Relaxed structures: FeGe2

Biaxial strain was applied to FeGe2 in the (110) plane. Positive strain is tensile. The atoms and the rest of the lattice relaxed, so that the only stress is the imposed one.

FeGe2 (Fmmm), -2% biaxial strain in the (110) plane, spin-polarized, relaxed in PBEsol (GPAW):
{"group": "Fmmm", "cell": {"a": 4.785, "b": 8.082, "c": 8.325}, "sites": [["Fe", "8f", 0.25, 0.25, 0.25], ["Ge", "8h", 0, 0.1571, 0], ["Ge", "8i", 0, 0, 0.3446]]}

FeGe2 (Fmmm), -1% biaxial strain in the (110) plane, spin-polarized, relaxed in PBEsol (GPAW):
{"group": "Fmmm", "cell": {"a": 4.834, "b": 8.165, "c": 8.278}, "sites": [["Fe", "8f", 0.25, 0.25, 0.25], ["Ge", "8h", 0, 0.1566, 0], ["Ge", "8i", 0, 0, 0.3441]]}

FeGe2 (Fmmm), +1% biaxial strain in the (110) plane, spin-polarized, relaxed in PBEsol (GPAW):
{"group": "Fmmm", "cell": {"a": 4.932, "b": 8.187, "c": 8.33}, "sites": [["Fe", "8f", 0.25, 0.25, 0.25], ["Ge", "8h", 0, 0.157, 0.5], ["Ge", "8i", 0, 0, 0.1557]]}

FeGe2 (Fmmm), +2% biaxial strain in the (110) plane, spin-polarized, relaxed in PBEsol (GPAW):
{"group": "Fmmm", "cell": {"a": 4.98, "b": 8.142, "c": 8.412}, "sites": [["Fe", "8f", 0.25, 0.25, 0.25], ["Ge", "8h", 0, 0.1576, 0.5], ["Ge", "8i", 0, 0, 0.1553]]}

FeGe2 (Fmmm), +2% biaxial strain in the (110) plane, other dimensions held, spin-polarized, relaxed in PBEsol (GPAW):
{"group": "Fmmm", "cell": {"a": 4.98, "b": 8.232, "c": 8.412}, "sites": [["Fe", "8f", 0.25, 0.25, 0.25], ["Ge", "8h", 0, 0.1572, 0.5], ["Ge", "8i", 0, 0, 0.1557]]}
